Relaxed structures: MoFePt2Sn2

In MoFePt2Sn2, one Pt atom in 8 (next to 3 Fe, 1 Mo and 4 Sn) was replaced by Au or Pb. All runs used one cell of 24 atoms, in which the atoms and the lattice relaxed.

MoFePt2Sn2 (R3m), spin-polarized, relaxed in PBE (VASP):
{"group": "R3m", "cell": {"a": 4.364, "c": 21.722}, "sites": [["Fe", "3a", 0, 0, 0.499], ["Mo", "3a", 0, 0, 0.0002], ["Pt", "3a", 0, 0, 0.3717], ["Pt", "3a", 0, 0, 0.8772], ["Sn", "3a", 0, 0, 0.2476], ["Sn", "3a", 0, 0, 0.7543]]}

Au substituting for Pt (next to 3 Fe, 1 Mo and 4 Sn) in MoFePt2Sn2 (R3m), 1 in 8, spin-polarized, relaxed in PBE (VASP):
{"group": "R3m", "cell": {"a": 8.745, "c": 21.818}, "sites": [["Au", "3a", 0, 0, 0.8741], ["Fe", "3a", 0, 0, 0.4993], ["Fe", "9b", 0.1719, 0.3439, 0.8305], ["Mo", "3a", 0, 0, 0.0014], ["Mo", "9b", 0.0009, 0.5004, 0.0005], ["Pt", "3a", 0, 0, 0.3737], ["Pt", "9b", 0.0004, 0.5002, 0.8779], ["Pt", "9b", 0.167, 0.334, 0.7049], ["Sn", "3a", 0, 0, 0.2497], ["Sn", "3a", 0, 0, 0.751], ["Sn", "9b", 0.0016, 0.5008, 0.7548], ["Sn", "9b", 0.0021, 0.5011, 0.2484]]}

Pb substituting for Pt (next to 3 Fe, 1 Mo and 4 Sn) in MoFePt2Sn2 (R3m), 1 in 8, spin-polarized, relaxed in PBE (VASP):
{"group": "R3m", "cell": {"a": 8.835, "c": 22.182}, "sites": [["Fe", "3a", 0, 0, 0.5001], ["Fe", "9b", 0.1909, 0.3818, 0.8271], ["Mo", "3a", 0, 0, 0.0016], ["Mo", "9b", 0.0035, 0.5017, 0.0005], ["Pb", "3a", 0, 0, 0.87], ["Pt", "3a", 0, 0, 0.3742], ["Pt", "9b", 0.003, 0.5015, 0.8761], ["Pt", "9b", 0.1707, 0.3414, 0.709], ["Sn", "3a", 0, 0, 0.2521], ["Sn", "3a", 0, 0, 0.7378], ["Sn", "9b", 0.0247, 0.5124, 0.2549], ["Sn", "9b", 0.1696, 0.3392, 0.0871]]}
